Relaxed structures: RhAuGa3

Films of RhAuGa3 with (110) faces were cut to different thicknesses. Each has the bulk's composition, and bare surfaces. Indices refer to the conventional cell of the ordered crystal (C2/m). The in-plane lattice was held at the bulk's, and all atoms relaxed.

RhAuGa3 (C2/m), relaxed in PBEsol:
{"group": "C2/m", "cell": {"a": 8.375, "b": 5.437, "c": 8.324, "beta": 119.42}, "sites": [["Au", "4i", 0.2179, 0, 0.4739], ["Ga", "4g", 0, 0.2467, 0], ["Ga", "8j", 0.105, 0.2596, 0.6948], ["Rh", "4i", 0.2446, 0, 0.9799]]}

RhAuGa3 (C2/m), relaxed in r2SCAN+D3(BJ):
{"group": "C2/m", "cell": {"a": 8.379, "b": 5.435, "c": 8.295, "beta": 119.33}, "sites": [["Au", "4i", 0.2144, 0, 0.4704], ["Ga", "4g", 0, 0.2461, 0], ["Ga", "8j", 0.1066, 0.2597, 0.6949], ["Rh", "4i", 0.2461, 0, 0.9807]]}

The (110) surface of RhAuGa3 (C2/m), 4.4 Å film, relaxed in r2SCAN:
10
Lattice="5.0084 -0.0266 0 -1.5769 7.6672 0 0 0 16.1545" pbc="T T F"
Ga 3.166 6.009 6.521
Ga 2.742 0.766 6.968
Ga -0.109 3.127 6.967
Au 2.377 3.715 7.039
Rh 0.255 0.614 7.131
Rh 3.82 2.088 9.023
Au 0.121 6.654 9.115
Ga 1.332 1.936 9.187
Ga 2.607 7.243 9.187
Ga -0.668 4.36 9.634

The (110) surface of RhAuGa3 (C2/m), 4.4 Å film, relaxed in PBEsol:
10
Lattice="4.992 -0.0091 0 -1.5453 7.5907 0 0 0 16.1545" pbc="T T F"
Ga 3.505 5.97 6.598
Ga 2.92 0.643 6.888
Ga -0.33 3.192 6.98
Rh 0.462 0.752 7.179
Au 2.106 3.994 7.451
Au 0.42 6.288 8.703
Rh 3.609 1.939 8.975
Ga 2.856 7.09 9.175
Ga 1.151 2.048 9.266
Ga 4.012 4.303 9.557

The (110) surface of RhAuGa3 (C2/m), 8.7 Å film, relaxed in r2SCAN:
20
Lattice="5.0084 -0.0266 0 -1.5769 7.6672 0 0 0 20.5098" pbc="T T F"
Ga 3.086 5.5 6.61
Ga -0.422 2.421 6.878
Au 2.076 3.211 6.986
Rh 0.394 0.039 7.424
Ga 1.303 7.586 7.393
Au 0.303 5.316 8.411
Ga 1.297 1.642 9.116
Rh 3.808 1.42 9.287
Ga 3.3 3.917 9.281
Ga 3.234 6.704 9.654
Ga 1.302 5.017 10.855
Ga 2.812 0.137 11.228
Rh 2.305 2.633 11.223
Ga -0.193 2.438 11.394
Au -0.776 6.431 12.099
Rh 0.709 4.041 13.086
Ga 3.232 4.134 13.117
Au 4.036 0.843 13.523
Ga 1.525 1.658 13.631
Ga 1.45 6.221 13.9

The (110) surface of RhAuGa3 (C2/m), 8.7 Å film, relaxed in PBEsol:
20
Lattice="4.992 -0.0091 0 -1.5453 7.5907 0 0 0 20.5098" pbc="T T F"
Ga 3.127 5.407 6.721
Ga -0.359 2.411 6.869
Au 2.132 3.106 7.041
Ga 1.366 7.524 7.355
Rh 0.446 0.031 7.459
Au 0.42 5.205 8.328
Ga 1.277 1.673 9.148
Rh 3.769 1.442 9.24
Ga 3.351 3.938 9.353
Ga 3.299 6.666 9.678
Ga 1.262 4.961 10.831
Ga 2.755 0.099 11.156
Rh 2.337 2.594 11.27
Ga -0.163 2.372 11.362
Au -0.851 6.431 12.182
Rh 0.668 4.014 13.051
Ga 3.195 4.104 13.155
Au 3.975 0.931 13.469
Ga 1.473 1.635 13.641
Ga 1.434 6.22 13.789

The (110) surface of RhAuGa3 (C2/m), 13.1 Å film, relaxed in r2SCAN:
30
Lattice="5.0084 -0.0266 0 -1.5769 7.6672 0 0 0 24.865" pbc="T T F"
Ga 3.219 5.002 6.738
Ga -0.315 1.981 6.927
Au 2.182 2.71 7.125
Ga 1.394 7.209 7.268
Rh -1.065 7.276 7.428
Au 0.576 4.908 8.524
Ga 1.326 1.185 9.233
Rh 3.824 0.906 9.369
Ga 3.635 3.357 9.372
Ga 2.992 6.153 9.422
Ga 1.634 4.34 11.004
Ga 1.077 7.178 11.15
Ga -0.058 1.732 11.539
Rh 2.442 2.023 11.523
Au -0.737 5.313 11.452
Rh 0.7 3.408 13.342
Ga 3.199 3.699 13.327
Au 3.878 0.118 13.413
Ga 0.487 5.92 13.715
Ga 1.507 1.091 13.861
Ga -1.427 6.945 15.443
Ga 4.515 2.047 15.493
Rh -0.683 4.525 15.496
Ga 1.815 4.246 15.632
Au 2.566 0.523 16.341
Rh 2.63 5.822 17.437
Ga 0.171 5.889 17.597
Au 0.96 2.721 17.74
Ga 3.456 3.45 17.938
Ga -0.077 0.429 18.127

The (110) surface of RhAuGa3 (C2/m), 13.1 Å film, relaxed in PBEsol:
30
Lattice="4.992 -0.0091 0 -1.5453 7.5907 0 0 0 24.865" pbc="T T F"
Ga 3.37 5.101 6.76
Ga -0.238 2.183 6.933
Au 2.253 2.872 7.209
Ga 1.489 7.283 7.221
Rh -0.961 7.379 7.428
Au 0.653 5.016 8.535
Ga 1.328 1.4 9.225
Rh 3.815 1.074 9.289
Ga 3.13 6.265 9.436
Ga 3.679 3.53 9.518
Ga 1.483 4.349 11.041
Ga 1.037 7.163 10.981
Ga -0.031 1.664 11.533
Rh 2.478 2.061 11.525
Au -0.843 5.5 11.662
Au 2.448 7.482 13.203
Rh 0.672 3.331 13.34
Ga 3.18 3.728 13.332
Ga 1.667 1.043 13.824
Ga 0.567 5.819 13.884
Ga 4.463 1.852 15.347
Ga 3.467 6.708 15.429
Ga 1.822 3.991 15.64
Rh -0.665 4.317 15.576
Au 2.496 0.375 16.33
Rh 2.566 5.603 17.437
Ga 0.115 5.699 17.644
Au 0.897 2.52 17.656
Ga 3.388 3.208 17.932
Ga 4.772 0.281 18.105

The (110) surface of RhAuGa3 (C2/m), 13.1 Å film, relaxed in r2SCAN+D3(BJ):
30
Lattice="4.9937 -0.0167 0 -1.5576 7.5676 0 0 0 24.865" pbc="T T F"
Ga 3.295 4.984 6.653
Ga -0.283 2.072 6.951
Au 2.203 2.748 7.144
Ga 1.417 7.168 7.214
Rh -1.036 7.243 7.387
Au 0.568 4.902 8.563
Ga 1.33 1.208 9.226
Rh 3.818 0.97 9.314
Ga 3.575 3.414 9.447
Ga 3.012 6.102 9.361
Ga 1.518 4.328 11.046
Ga 1.11 7.098 11.082
Ga -0.031 1.684 11.515
Rh 2.473 2.035 11.527
Au -0.849 5.417 11.567
Rh 0.669 3.333 13.338
Au 2.434 7.519 13.298
Ga 3.173 3.685 13.351
Ga 1.624 1.041 13.819
Ga 0.474 5.837 13.783
Ga 4.561 1.938 15.418
Ga 3.567 6.817 15.504
Ga 1.812 4.161 15.639
Rh -0.675 4.398 15.551
Au 2.574 0.467 16.302
Rh 2.621 5.693 17.478
Au 0.94 2.621 17.721
Ga 0.168 5.768 17.651
Ga 3.426 3.297 17.914
Ga 4.841 0.368 18.212
